Relaxed structures: Ti5Mo3Al4N4

The amount of Ga in Ti5Mo3Al4N4 was varied, by putting it in place of one Al atom (site 3 of 4) in cells of 48 and 16 atoms. In each cell the atoms and the lattice relaxed.

Ti5Mo3Al4N4 (P3m1), relaxed in HSE12s:
{"group": "P3m1", "cell": {"a": 2.963, "c": 26.827}, "sites": [["Al", "1b", "1/3", "2/3", 0.3742], ["Al", "1b", "1/3", "2/3", 0.876], ["Al", "1c", "2/3", "1/3", 0.1254], ["Al", "1c", "2/3", "1/3", 0.6263], ["Mo", "1b", "1/3", "2/3", 0.2055], ["Mo", "1b", "1/3", "2/3", 0.7066], ["Mo", "1c", "2/3", "1/3", 0.9559], ["N", "1a", 0, 0, 0.0015], ["N", "1a", 0, 0, 0.2508], ["N", "1a", 0, 0, 0.4997], ["N", "1a", 0, 0, 0.752], ["Ti", "1b", "1/3", "2/3", 0.0423], ["Ti", "1b", "1/3", "2/3", 0.543], ["Ti", "1c", "2/3", "1/3", 0.2912], ["Ti", "1c", "2/3", "1/3", 0.4566], ["Ti", "1c", "2/3", "1/3", 0.793]]}

Ga substituting for Al (site 3 of 4) in Ti5Mo3Al4N4 (P3m1), 8.33% Ga, relaxed in r2SCAN:
{"group": "P31m", "cell": {"a": 5.149, "c": 27.129}, "sites": [["Al", "1a", 0, 0, 0.3747], ["Al", "2b", "1/3", "2/3", 0.3747], ["Al", "2b", "1/3", "2/3", 0.8756], ["Al", "3c", 0, 0.3325, 0.125], ["Al", "3c", 0, 0.3329, 0.6262], ["Ga", "1a", 0, 0, 0.8746], ["Mo", "1a", 0, 0, 0.2049], ["Mo", "1a", 0, 0, 0.706], ["Mo", "2b", "1/3", "2/3", 0.2048], ["Mo", "2b", "1/3", "2/3", 0.706], ["Mo", "3c", 0, 0.3304, 0.9548], ["N", "3c", 0, 0.6638, 0.0009], ["N", "3c", 0, 0.6654, 0.752], ["N", "3c", 0, 0.6665, 0.2509], ["N", "3c", 0, 0.6666, 0.5], ["Ti", "1a", 0, 0, 0.0424], ["Ti", "1a", 0, 0, 0.5434], ["Ti", "2b", "1/3", "2/3", 0.0427], ["Ti", "2b", "1/3", "2/3", 0.5434], ["Ti", "3c", 0, 0.3316, 0.7939], ["Ti", "3c", 0, 0.3333, 0.2925], ["Ti", "3c", 0, 0.3334, 0.4569]]}

Ga substituting for Al (site 3 of 4) in Ti5Mo3Al4N4 (P3m1), 8.33% Ga, relaxed in PBEsol:
{"group": "P31m", "cell": {"a": 5.144, "c": 26.844}, "sites": [["Al", "1a", 0, 0, 0.3746], ["Al", "2b", "1/3", "2/3", 0.3746], ["Al", "2b", "1/3", "2/3", 0.8756], ["Al", "3c", 0, 0.3325, 0.1248], ["Al", "3c", 0, 0.3327, 0.6265], ["Ga", "1a", 0, 0, 0.8749], ["Mo", "1a", 0, 0, 0.2054], ["Mo", "1a", 0, 0, 0.7071], ["Mo", "2b", "1/3", "2/3", 0.2053], ["Mo", "2b", "1/3", "2/3", 0.7069], ["Mo", "3c", 0, 0.3309, 0.9554], ["N", "3c", 0, 0.6638, 0.0006], ["N", "3c", 0, 0.6652, 0.752], ["N", "3c", 0, 0.6665, 0.2504], ["N", "3c", 0, 0.6666, 0.5001], ["Ti", "1a", 0, 0, 0.0417], ["Ti", "1a", 0, 0, 0.5433], ["Ti", "2b", "1/3", "2/3", 0.0421], ["Ti", "2b", "1/3", "2/3", 0.5434], ["Ti", "3c", 0, 0.3316, 0.7936], ["Ti", "3c", 0, 0.3333, 0.2917], ["Ti", "3c", 0, 0.3334, 0.4572]]}

Ga substituting for Al (site 3 of 4) in Ti5Mo3Al4N4 (P3m1), 8.33% Ga, relaxed in HSE06:
{"group": "P31m", "cell": {"a": 5.15, "c": 26.822}, "sites": [["Al", "1a", 0, 0, 0.3742], ["Al", "2b", "1/3", "2/3", 0.3742], ["Al", "2b", "1/3", "2/3", 0.8761], ["Al", "3c", 0, 0.3317, 0.125], ["Al", "3c", 0, 0.3325, 0.6268], ["Ga", "1a", 0, 0, 0.8751], ["Mo", "1a", 0, 0, 0.2052], ["Mo", "1a", 0, 0, 0.7073], ["Mo", "2b", "1/3", "2/3", 0.205], ["Mo", "2b", "1/3", "2/3", 0.7071], ["Mo", "3c", 0, 0.3288, 0.9557], ["N", "3c", 0, 0.6618, 0.001], ["N", "3c", 0, 0.665, 0.7523], ["N", "3c", 0, 0.6664, 0.2504], ["N", "3c", 0, 0.6666, 0.4999], ["Ti", "1a", 0, 0, 0.0412], ["Ti", "1a", 0, 0, 0.5433], ["Ti", "2b", "1/3", "2/3", 0.042], ["Ti", "2b", "1/3", "2/3", 0.5434], ["Ti", "3c", 0, 0.332, 0.7934], ["Ti", "3c", 0, 0.3334, 0.2914], ["Ti", "3c", 0, 0.3334, 0.4567]]}

Ga substituting for Al (site 3 of 4) in Ti5Mo3Al4N4 (P3m1), 8.33% Ga, relaxed in HSE12s:
{"group": "P31m", "cell": {"a": 5.139, "c": 26.789}, "sites": [["Al", "1a", 0, 0, 0.3742], ["Al", "2b", "1/3", "2/3", 0.3742], ["Al", "2b", "1/3", "2/3", 0.8761], ["Al", "3c", 0, 0.3315, 0.125], ["Al", "3c", 0, 0.3325, 0.6268], ["Ga", "1a", 0, 0, 0.875], ["Mo", "1a", 0, 0, 0.2054], ["Mo", "1a", 0, 0, 0.7074], ["Mo", "2b", "1/3", "2/3", 0.2052], ["Mo", "2b", "1/3", "2/3", 0.7071], ["Mo", "3c", 0, 0.3284, 0.9558], ["N", "3c", 0, 0.6613, 0.0012], ["N", "3c", 0, 0.665, 0.7525], ["N", "3c", 0, 0.6664, 0.2506], ["N", "3c", 0, 0.6666, 0.4999], ["Ti", "1a", 0, 0, 0.0409], ["Ti", "1a", 0, 0, 0.5432], ["Ti", "2b", "1/3", "2/3", 0.0418], ["Ti", "2b", "1/3", "2/3", 0.5433], ["Ti", "3c", 0, 0.3321, 0.7931], ["Ti", "3c", 0, 0.3334, 0.2912], ["Ti", "3c", 0, 0.3334, 0.4568]]}

Ga substituting for Al (site 3 of 4) in Ti5Mo3Al4N4 (P3m1), 25% Ga, relaxed in r2SCAN:
16
Lattice="2.9837 0 0 -1.4918 2.5839 0 0 0 26.9509" pbc="T T T"
N 0 0 0
Ti 0 1.723 1.111
Al 1.492 0.861 3.348
Mo 0 1.723 5.511
N 0 0 6.75
Ti 1.492 0.861 7.868
Al 0 1.723 10.098
Ti 1.492 0.861 12.324
N 0 0 13.488
Ti 0 1.723 14.66
Al 1.492 0.861 16.901
Mo 0 1.723 19.066
N 0 0 20.303
Ti 1.492 0.861 21.423
Ga 0 1.723 23.576
Mo 1.492 0.861 25.705

Ga substituting for Al (site 3 of 4) in Ti5Mo3Al4N4 (P3m1), 25% Ga, relaxed in PBEsol:
16
Lattice="2.9786 0 0 -1.4893 2.5795 0 0 0 26.6952" pbc="T T T"
Ti 0 1.72 1.082
Al 1.489 0.86 3.309
Mo 0 1.72 5.471
N 0 0 6.676
Ti 1.489 0.86 7.778
Al 0 1.72 10
Ti 1.489 0.86 12.216
N 0 0 13.364
Ti 0 1.72 14.518
Al 1.489 0.86 16.746
Mo 0 1.72 18.91
N 0 0 20.11
Ti 1.489 0.86 21.211
Ga 0 1.72 23.353
Mo 1.489 0.86 25.478
N 0 0 26.686

Ga substituting for Al (site 3 of 4) in Ti5Mo3Al4N4 (P3m1), 25% Ga, relaxed in HSE06:
16
Lattice="2.9841 0 0 -1.4921 2.5843 0 0 0 26.6601" pbc="T T T"
N 0 0 0.007
Ti 0 1.723 1.082
Al 1.492 0.861 3.318
Mo 0 1.723 5.46
N 0 0 6.665
Ti 1.492 0.861 7.754
Al 0 1.723 9.977
Ti 1.492 0.861 12.182
N 0 0 13.338
Ti 0 1.723 14.498
Al 1.492 0.861 16.729
Mo 0 1.723 18.887
N 0 0 20.088
Ti 1.492 0.861 21.173
Ga 0 1.723 23.336
Mo 1.492 0.861 25.457

Ga substituting for Al (site 3 of 4) in Ti5Mo3Al4N4 (P3m1), 25% Ga, relaxed in HSE12s:
16
Lattice="2.9772 0 0 -1.4886 2.5783 0 0 0 26.637" pbc="T T T"
N 0 0 0.015
Ti 0 1.719 1.074
Al 1.489 0.859 3.316
Mo 0 1.719 5.46
N 0 0 6.667
Ti 1.489 0.859 7.743
Al 0 1.719 9.969
Ti 1.489 0.859 12.173
N 0 0 13.326
Ti 0 1.719 14.483
Al 1.489 0.859 16.713
Mo 0 1.719 18.872
N 0 0 20.074
Ti 1.489 0.859 21.144
Ga 0 1.719 23.315
Mo 1.489 0.859 25.437
